Relaxed structures: MgMnSn

In MgMnSn, the spins of the Mn atoms were started parallel, alternating in sign from one plane of Mn to the next, or absent. Indices refer to the conventional cell of the ordered crystal (P4/nmm). On the tetragonal axes of the simpler crystal in which Mg and Sn aren't told apart, (001) is of the type {001}, (100) is of the type {110} and (110) is of the type {100}. The atoms, the lattice and the sizes of the moments relaxed in each state.

MgMnSn (P4/nmm), spins alternating (001) planes, relaxed in PBEsol (VASP):
{"group": "P4/nmm", "origin": 2, "cell": {"a": 4.089, "c": 6.674}, "sites": [["Mg", "2c", 0.25, 0.25, 0.6954], ["Mn", "2a", 0.25, 0.75, 0], ["Sn", "2c", 0.25, 0.25, 0.2549]]}

MgMnSn (P4/nmm), spins alternating (100) planes, relaxed in PBEsol (VASP):
{"group": "P4/nmm", "origin": 2, "cell": {"a": 4.177, "c": 6.672}, "sites": [["Mg", "2c", 0.25, 0.25, 0.3072], ["Mn", "2a", 0.25, 0.75, 0], ["Sn", "2c", 0.25, 0.25, 0.7464]]}

MgMnSn (started in P4/nmm), spins alternating (110) planes, relaxed in PBEsol (VASP):
{"group": "Cmme", "cell": {"a": 5.865, "b": 5.898, "c": 6.747}, "sites": [["Mg", "4g", 0, 0.25, 0.3134], ["Mn", "4a", 0.25, 0, 0], ["Sn", "4g", 0, 0.25, 0.7433]]}

MgMnSn (P4/nmm), no spin, relaxed in PBEsol (VASP):
{"group": "P4/nmm", "origin": 2, "cell": {"a": 4.074, "c": 6.542}, "sites": [["Mg", "2c", 0.25, 0.25, 0.6981], ["Mn", "2a", 0.25, 0.75, 0], ["Sn", "2c", 0.25, 0.25, 0.2478]]}
